Magnetic moments of ErMn4Cu3O12 (Im-3)

The starting structure is Materials Project mp-1213040.

Method
VASP relaxed the atoms and the lattice in PBE+U, with PBE PAW potentials (O, Mn_pv, Cu, Er_3), a 520 eV cutoff, Gaussian smearing of 0.05 eV, U = 3.9 eV on Mn d and 4×4×4 k-points along the computed cell's own vectors. r2SCAN was run once at that geometry, with no U, from the same starting spins. The spins are collinear and spin–orbit coupling is left out, so no moment has an orbital part. An atom's moment is the part within a sphere round it, so the atoms' moments needn't add up to the cell's. In a test, such moments on V to Ni lay typically 0.2 to 0.4 μB from measured ordered moments. In a test, a search of spin orders like the one below ended with antiparallel spins for three in four known antiferromagnets, and with parallel ones for seven in eight ferromagnets.

Computing times, on virtual CPUs of a shared server
Method | k-points | Work | Runs | Total CPU time
PBE+U (VASP) | 4×4×4 | 1 cell of 20 atoms, relaxed | 5 | 96 min
r2SCAN (VASP) | 4×4×4 | 1 cell of 20 atoms, fixed geometry | 1 | 14 min
A total includes any relaxation, mostly from another method's geometry, and further runs for band edges, spin states, other properties or references, whose cells and meshes can differ.

The 4f electrons of Er are frozen in the core, as in Er³⁺, so no computed moment includes theirs. By Hund's rules the free ion has 9 μB, from spin and orbit together, and a crystal's field can lower that. In a metal, r2SCAN tends to overstate moments. The PBE+U formation energy is against the pure elements, each relaxed by the same method but with no U on Mn. It includes the fitted corrections of Wang et al. (2021) that the Materials Project uses: −0.687 eV for each O and −1.668 eV for each Mn. In a test on known compounds, such values lay typically 0.05 eV per atom from measured enthalpies, and over 0.18 in one case of ten. It doesn't show whether the crystal is stable against other compounds.

Results
Net spin moment of the 20-atom cell, without the 4f electrons of Er: PBE+U gives 15.94 μB, r2SCAN gives 16.00 μB
Formation energy: PBE+U gives −1.842 eV/atom
Volume: PBE+U gives 10.15 Å³ per atom

In PBE+U the state given has parallel spins, and no gap or one of under 0.1 eV. Its spins started with sizes of 5 μB on Mn and 1 μB on Cu. The crystal was first relaxed from a start with parallel spins, and two other patterns of signs were then tried at that geometry. The first state is the one given. The nearest other had antiparallel spins that don't cancel, with a net moment of 5.21 μB for this cell, and lay 87 meV per atom of Mn above it. An order that wasn't tried may lie lower. The relaxation kept the symmetry of the atoms and their starting spins. Any distortions of under 0.02 Å were then averaged out.

Structure
The crystal is cubic (Im-3). Its 20-atom cell in extended XYZ format, in Å:
20
Lattice="-3.7026 3.7026 3.7026 3.7026 -3.7026 3.7026 3.7026 3.7026 -3.7026" pbc="T T T"
O 1.471 2.45 3.703
O 2.232 1.253 0
O 5.173 1.253 0
O -1.471 2.45 3.703
O 2.45 3.703 1.471
O 1.253 0 2.232
O 1.253 0 5.173
O 2.45 3.703 -1.471
O 3.703 1.471 2.45
O 0 2.232 1.253
O 3.703 -1.471 2.45
O 0 5.173 1.253
Mn 1.851 1.851 1.851
Mn -1.851 1.851 1.851
Mn 1.851 -1.851 1.851
Mn 1.851 1.851 -1.851
Cu 0 0 3.703
Cu 0 3.703 0
Cu 3.703 0 0
Er 0 0 0

Spin moments in μB, without the 4f electrons of Er, in the same order of atoms:
PBE+U: −0.03 −0.03 −0.03 −0.03 −0.03 −0.03 −0.03 −0.03 −0.03 −0.03 −0.03 −0.03 3.72 3.72 3.72 3.72 0.32 0.32 0.32 0.01
r2SCAN: 0.04 0.04 0.04 0.04 0.04 0.04 0.04 0.04 0.04 0.04 0.04 0.04 3.34 3.34 3.34 3.34 0.56 0.56 0.56 0.00